Relaxed structures: PbHf3O4H6

In PbHf3O4H6 at 12 GPa, every Pb atom was replaced by Cd or Sn. Each began in the structure of PbHf3O4H6, and the atoms and the lattice relaxed at 12 GPa within its symmetry.

PbHf3O4H6 (Fm-3m), at 12 GPa, relaxed in PBEsol:
{"group": "Fm-3m", "cell": {"a": 10.279}, "sites": [["H", "48i", 0, 0.1597, 0.3403], ["Hf", "24e", 0, 0, 0.2331], ["O", "32f", 0.1204, 0.1204, 0.1204], ["Pb", "8c", 0.25, 0.25, 0.25]]}

CdHf3O4H6 (Fm-3m), at 12 GPa, relaxed in PBEsol:
{"group": "Fm-3m", "cell": {"a": 10.054}, "sites": [["Cd", "8c", 0.25, 0.25, 0.25], ["H", "48i", 0, 0.1588, 0.3412], ["Hf", "24e", 0, 0, 0.237], ["O", "32f", 0.1263, 0.1263, 0.1263]]}

SnHf3O4H6 (Fm-3m), at 12 GPa, relaxed in PBEsol:
{"group": "Fm-3m", "cell": {"a": 10.207}, "sites": [["H", "48i", 0, 0.1597, 0.3403], ["Hf", "24e", 0, 0, 0.2343], ["O", "32f", 0.1224, 0.1224, 0.1224], ["Sn", "8c", 0.25, 0.25, 0.25]]}
